TaPd2Ni (P4/mmm)

TaPd2Ni was built from TaRh2Ni (P4/mmm) by replacing Rh by Pd.

The geometry is from r2SCAN (our DFT code, 500 eV cutoff) under symmetry constraints. Values from the hybrid HSE06 (our DFT code), PBEsol (our DFT code) and the machine-learned potential PET-OMat-S follow a separate relaxation.

Computing times, on virtual CPUs of a shared AMD EPYC server
Method | k-points | One run
r2SCAN (our DFT code) | 10×10×11 | 64 s on 1 CPU
PBEsol (our DFT code) | 10×10×11 | 39 s on 1 CPU
r2SCAN+SOC (VASP) | 10×10×11 | not given
r2SCAN (our DFT code, second run) | 10×10×11 | 35 s on 1 CPU
r2SCAN-L (VASP) | 10×10×11 | not given
HSE06 (our DFT code) | 8×8×9 | 48 s on 6 CPUs
HSE12s (our DFT code) | 8×8×9 | 64 s on 6 CPUs
PET-OMat-S | n/a | under 1 s on 1 CPU
One run is the wall time to compute the 4-atom cell from scratch, at fixed geometry with those k-points, plus any analysis of its bands, orbitals and charges, which differs between methods.

r2SCAN tends to overstate a metal's moments. The Fermi velocity is from interpolated bands, which at times puts it 10 to 20% too low. HSE06 tends to make a metal's bands too wide and its moments too large, so a GGA is often nearer to measurement. The density of states is a broadened average over interpolated bands, and can be 20% or more from the value at the Fermi level itself. The spins were started parallel, and another order may lie lower.

Property | r2SCAN | HSE06 | PBEsol | PET-OMat-S
Formation energy (eV/atom) | −0.207 | −0.275 | −0.259 | −0.252
Spin moment per atom (μB) | 0.20 | 0.27 | 0.06 | n/a
Volume per atom (Å³) | 14.30 | 14.28 | 14.08 | 14.64
Bulk modulus (GPa) | n/a | n/a | 233 | 200
Density of states at E_F (states/eV per atom) | 1.17 | 0.56 | 1.63 | n/a
Shear modulus (GPa) | n/a | n/a | 37 | 45
Highest phonon at Γ (cm⁻¹) | 221 | 224 | 225 | 210
Mean Fermi velocity (10⁵ m/s) | 2.2 | n/a | 1.9 | n/a

It has no band gap in r2SCAN. It has none in HSE06 or HSE12s either.

At 0 K, r2SCAN finds no imaginary vibration at the zone centre, though PET-OMat-S finds a vibration that is very soft or unstable.

The crystal is tetragonal (P4/mmm). Its primitive cell in extended XYZ format, in Å:
4
Lattice="3.8299 0 0 0 3.8299 0 0 0 3.9008" pbc="T T T"
Ni 1.915 1.915 0
Pd 0 1.915 1.95
Pd 1.915 0 1.95
Ta 0 0 0